Relaxed structures: Cr2CoGe

Films of Cr2CoGe with (110) faces were cut to different thicknesses. Each has the bulk's composition, and bare surfaces. The in-plane lattice was held at the bulk's, and all atoms relaxed.

Cr2CoGe (F-43m), spin-polarized, relaxed in r2SCAN (doubtful):
{"group": "F-43m", "cell": {"a": 5.905}, "sites": [["Co", "4b", 0, 0, 0.5], ["Cr", "4a", 0, 0, 0], ["Cr", "4c", 0.25, 0.25, 0.25], ["Ge", "4d", 0.25, 0.25, 0.75]]}

The (110) surface of Cr2CoGe (F-43m), 4.0 Å film, spin-polarized, relaxed in PBEsol (doubtful):
8
Lattice="5.6942 0 0 0 4.0264 0 0 0 15.0132" pbc="T T F"
Ge 1.316 0 6.235
Cr 2.782 2.013 6.508
Co 5.648 2.013 6.686
Cr 4.49 0 6.787
Cr 1.642 2.013 8.226
Co 2.801 0 8.328
Cr 5.629 0 8.505
Ge 4.163 2.013 8.778

The (110) surface of Cr2CoGe (F-43m), 6.0 Å film, spin-polarized, relaxed in PBEsol (doubtful):
12
Lattice="5.6942 0 0 0 4.0264 0 0 0 17.0263" pbc="T T F"
Ge 1.293 0 6.221
Cr 2.783 2.013 6.453
Cr 4.334 0 6.608
Co 0.042 2.013 6.665
Cr 0.065 0 8.513
Co 2.797 0 8.513
Cr 1.604 2.013 8.513
Ge 4.254 2.013 8.513
Cr 4.334 0 10.419
Co 0.042 2.013 10.362
Cr 2.783 2.013 10.573
Ge 1.293 0 10.806

The (110) surface of Cr2CoGe (F-43m), 6.0 Å film, spin-polarized, relaxed in r2SCAN (doubtful):
12
Lattice="5.8625 0 0 0 4.1454 0 0 0 17.0263" pbc="T T F"
Cr 4.549 0 6.143
Cr 2.833 2.073 6.342
Ge 1.356 0 6.374
Co 0.085 2.073 6.753
Co 2.907 0 8.513
Cr 5.775 0 8.513
Cr 1.621 2.073 8.513
Ge 4.295 2.073 8.513
Co 0.085 2.073 10.274
Ge 1.356 0 10.652
Cr 2.833 2.073 10.684
Cr 4.549 0 10.884

The (110) surface of Cr2CoGe (F-43m), 8.1 Å film, spin-polarized, relaxed in PBEsol (doubtful):
16
Lattice="5.6942 0 0 0 4.0264 0 0 0 19.0395" pbc="T T F"
Ge 1.325 0 6.264
Cr 2.766 2.013 6.505
Cr 4.391 0 6.609
Co 0.01 2.013 6.614
Cr 0.02 0 8.485
Co 2.839 0 8.451
Cr 1.464 2.013 8.535
Ge 4.267 2.013 8.531
Ge 1.42 0 10.508
Cr 4.311 0 10.504
Cr 2.867 2.013 10.554
Co 5.686 2.013 10.588
Co 2.857 0 12.426
Cr 1.544 2.013 12.43
Cr 5.613 0 12.535
Ge 4.172 2.013 12.776
